NbW4 (I4/m)

This crystal was modelled from TaW4 (I4/m) by replacing Ta by Nb.

Method
Structure relaxed by r2SCAN in our DFT code. Relaxed separately: the hybrid HSE06 (our DFT code), PBEsol (our DFT code) and the machine-learned potential PET-OMat-S.

Computing times, on virtual CPUs of a shared AMD EPYC server
Method | k-points | One run
r2SCAN (our DFT code) | 13×13×13 | 82 s on 1 CPU
PBEsol (our DFT code) | 13×13×13 | 41 s on 1 CPU
MS-B86bl (VASP) | 13×13×13 | not given
r2SCAN+D3(BJ)-ATM+SOC (our DFT code) | 13×13×13 | 1.7 min on 12 CPUs
HSE06 (our DFT code) | 11×11×11 | 38 s on 12 CPUs
HISS (our DFT code) | 11×11×11 | 38 s on 12 CPUs
PET-OMat-S | n/a | under 1 s on 1 CPU
PBEsol+DMFT (w2dynamics) | 12×12×12 | not given
One run is the wall time to compute the 5-atom cell from scratch, at fixed geometry with those k-points, plus any analysis of its bands, orbitals and charges, which differs between methods. DMFT's k-points and times are for primitive cells, which can have fewer atoms, and one run covers its bands and all the iterations of its loop.

HSE06 tends to make a metal's bands too wide and its moments too large, so a GGA is often nearer to measurement. The density of states is a broadened average over interpolated bands, and can be 20% or more from the value at the Fermi level itself.

Structure
The crystal is tetragonal (I4/m). Its primitive cell in fractional coordinates:
a, b, c = 5.296, 5.296, 5.296 Å; α, β, γ = 95.19°, 95.19°, 144.98°
Nb 0 0 0
W 0.1973 0.3996 0.5969
W 0.8027 0.6004 0.4031
W 0.6004 0.1973 0.7977
W 0.3996 0.8027 0.2023

Stability
At 0 K, PBEsol finds no imaginary vibration at the zone centre.

Properties
Property | r2SCAN | HSE06 | PBEsol | PET-OMat-S
Formation energy (eV/atom) | −0.046 | −0.052 | −0.051 | −0.039
Volume per atom (Å³) | 16.25 | 16.14 | 15.99 | 16.53
Bulk modulus (GPa) | 287 | 298 | 293 | 268
Density of states at E_F (states/eV per atom) | 0.37 | 0.31 | 0.39 | n/a
Shear modulus (GPa) | 133 | 139 | 137 | 110
Debye temperature from elasticity (K) | 368 | 376 | 372 | 336
Highest phonon at Γ (cm⁻¹) | n/a | 269 | 259 | 251

It has no band gap in r2SCAN, and the states at the Fermi level are mainly W d. It has none in HSE06 or HISS either. Dynamical mean-field theory (PBEsol+DMFT in w2dynamics; U = 3 eV and J = 0.48 eV on Nb d) describes the paramagnet at 600 K. Such results depend on U and J. The paramagnet is a Fermi liquid. It has a mass enhancement of 1.0 and no large unscreened d moment.